Relaxed structures: K6Si2O7

In K6Si2O7, one O atom in 14 (site 3 of 4) was replaced by N, F or Cl. All runs used one cell of 30 atoms, in which the atoms and the lattice relaxed.

N substituting for O (site 3 of 4) in K6Si2O7 (P21/c), 1 in 14, spin-polarized, relaxed in r2SCAN:
30
Lattice="6.4958 -0.0015 0.0244 -0.0021 8.8877 0.0142 0.2612 0.0144 8.898" pbc="T T T"
K 4.875 4.215 0.445
O 2.821 2.525 0.586
K 5.737 7.577 0.838
Si 3.609 1.217 1.151
O 5.221 1.461 1.244
O 0.379 5.177 1.883
K 2.539 6.946 2.024
K 0.87 2.522 2.483
O 2.99 0.714 2.567
Si 6.288 5.652 3.346
O 4.665 5.842 3.331
K 4.117 3.12 3.707
O 0.556 6.986 3.861
K 5.011 8.675 4.059
O 0.142 4.448 4.448
K 1.73 0.239 4.851
O 6.185 1.916 5.043
K 2.601 5.785 5.237
O 2.086 3.034 5.608
Si 0.466 3.236 5.574
O 3.739 8.179 6.347
K 5.83 6.325 6.416
K 4.217 1.953 6.922
O 6.368 3.709 7.035
N 1.505 7.48 7.717
Si 3.218 7.704 7.808
K 0.966 1.383 8.188
O 3.954 6.371 8.378
K 1.893 4.661 8.478
O 3.63 0.018 8.905

N substituting for O (site 3 of 4) in K6Si2O7 (P21/c), 1 in 14, spin-polarized, relaxed in PBEsol:
30
Lattice="6.4686 -0.0017 0.0347 -0.0023 8.8567 0.0151 0.2741 0.0152 8.9115" pbc="T T T"
O 3.349 -0.001 0.018
K 4.861 4.188 0.443
O 2.806 2.533 0.587
K 5.713 7.553 0.818
Si 3.605 1.224 1.16
O 5.226 1.465 1.231
O 0.361 5.175 1.875
K 2.53 6.933 2.04
K 0.873 2.526 2.484
O 2.995 0.725 2.591
Si 6.255 5.646 3.364
O 4.625 5.834 3.373
K 4.116 3.113 3.733
O 0.564 6.981 3.874
K 4.992 8.636 4.08
O 0.155 4.434 4.453
K 1.733 0.249 4.856
O 6.16 1.894 5.053
K 2.579 5.767 5.249
O 2.11 3.009 5.604
Si 0.482 3.213 5.581
K 5.818 6.291 6.441
O 3.718 8.14 6.358
K 4.217 1.936 6.94
O 6.363 3.686 7.064
N 1.491 7.446 7.725
Si 3.201 7.663 7.831
K 0.995 1.372 8.203
O 3.957 6.332 8.406
K 1.891 4.656 8.503

F substituting for O (site 3 of 4) in K6Si2O7 (P21/c), 1 in 14, relaxed in r2SCAN:
30
Lattice="6.5973 0.0161 0.1207 0.0213 8.9769 0.0075 0.3976 0.009 9.0484" pbc="T T T"
O 2.899 2.474 0.543
K 4.969 4.284 0.507
K 5.931 7.661 1.108
Si 3.807 1.278 1.18
O 5.353 1.724 1.427
O 0.395 5.179 1.894
K 2.64 6.963 2.127
O 3.156 0.625 2.517
K 0.993 2.532 2.503
Si 6.416 5.679 3.456
O 4.79 5.869 3.467
K 4.309 3.116 3.753
O 0.567 7.022 3.839
K 5.122 8.738 4.296
O 6.79 4.492 4.599
K 1.766 0.237 4.834
O 6.317 1.954 5.149
K 2.565 5.795 5.22
O 2.158 3.01 5.536
Si 0.541 3.231 5.58
K 5.677 6.133 6.457
O 3.599 8.21 6.575
K 4.29 2.031 6.986
O 6.609 3.72 7.169
Si 3.611 7.898 8.137
K 0.912 1.447 8.301
O 4.108 6.459 8.629
K 2.054 4.646 8.668
F 2.052 8.044 8.769
O 4.332 0.103 9.002

F substituting for O (site 3 of 4) in K6Si2O7 (P21/c), 1 in 14, relaxed in PBEsol:
30
Lattice="6.5637 0.0075 0.1063 0.0096 8.9588 0.0066 0.3756 0.0075 9.0523" pbc="T T T"
O 2.858 2.489 0.539
K 4.943 4.258 0.503
K 5.846 7.629 1.094
Si 3.768 1.282 1.174
O 5.328 1.719 1.406
O 0.383 5.189 1.894
K 2.59 6.973 2.116
O 3.121 0.626 2.522
K 0.981 2.548 2.514
O 4.728 5.872 3.447
Si 6.359 5.673 3.45
K 4.291 3.1 3.751
O 0.557 7.019 3.874
K 5.071 8.703 4.286
O 6.715 4.466 4.591
K 1.752 0.243 4.837
O 6.26 1.919 5.159
K 2.56 5.753 5.19
O 2.157 2.994 5.5
Si 0.534 3.213 5.589
K 5.694 6.122 6.479
O 3.578 8.16 6.533
K 4.251 2.027 6.986
O 6.593 3.704 7.18
Si 3.557 7.854 8.105
K 0.897 1.453 8.336
O 4.086 6.427 8.629
K 2.029 4.656 8.691
F 1.961 7.961 8.691
O 4.251 0.103 8.986

Cl substituting for O (site 3 of 4) in K6Si2O7 (P21/c), 1 in 14, relaxed in r2SCAN:
30
Lattice="6.6655 -0.009 -0.007 -0.0127 9.023 0.0457 0.2233 0.0458 9.1277" pbc="T T T"
K 5.047 4.275 0.425
O 2.89 2.623 0.717
O 5.336 1.545 1.132
Si 3.727 1.301 1.151
K 5.711 7.765 1.267
O 0.311 5.249 1.995
K 2.523 7.049 2.134
O 3.21 0.626 2.532
K 0.92 2.587 2.595
Si 6.41 5.711 3.441
O 4.789 5.943 3.455
K 4.26 3.156 3.733
O 0.524 7.058 3.976
K 5.138 8.779 4.317
O 6.754 4.492 4.557
K 1.773 0.26 4.895
O 6.297 1.953 5.122
K 2.543 5.757 5.22
O 2.1 2.992 5.466
Si 0.497 3.247 5.641
K 5.686 6.125 6.452
O 3.807 8.26 6.528
K 4.324 2.102 7.002
O 6.725 3.734 7.128
Cl 1.214 7.65 7.992
Si 3.55 7.957 8.06
K 0.941 1.597 8.484
O 4.057 6.619 8.751
K 1.926 4.766 8.866
O 3.603 0.226 9.001

Cl substituting for O (site 3 of 4) in K6Si2O7 (P21/c), 1 in 14, relaxed in PBEsol:
30
Lattice="6.6382 -0.0083 -0.005 -0.0118 8.9879 0.0446 0.2252 0.0445 9.1255" pbc="T T T"
K 5.022 4.248 0.434
O 2.868 2.628 0.714
O 5.331 1.544 1.128
Si 3.714 1.303 1.159
K 5.686 7.729 1.232
O 0.304 5.232 1.978
K 2.512 7.042 2.132
O 3.197 0.633 2.554
K 0.916 2.593 2.594
Si 6.384 5.702 3.437
O 4.755 5.929 3.47
K 4.254 3.146 3.754
O 0.537 7.053 3.965
K 5.125 8.737 4.313
O 6.743 4.481 4.561
K 1.774 0.268 4.898
O 6.284 1.932 5.115
K 2.524 5.745 5.217
O 2.123 2.988 5.495
Si 0.507 3.229 5.651
K 5.66 6.085 6.452
O 3.798 8.224 6.51
K 4.324 2.07 7.007
O 6.683 3.712 7.143
Cl 1.191 7.621 7.964
Si 3.526 7.908 8.048
K 0.947 1.581 8.488
O 4.03 6.555 8.739
K 1.912 4.754 8.855
O 3.581 0.214 9.007
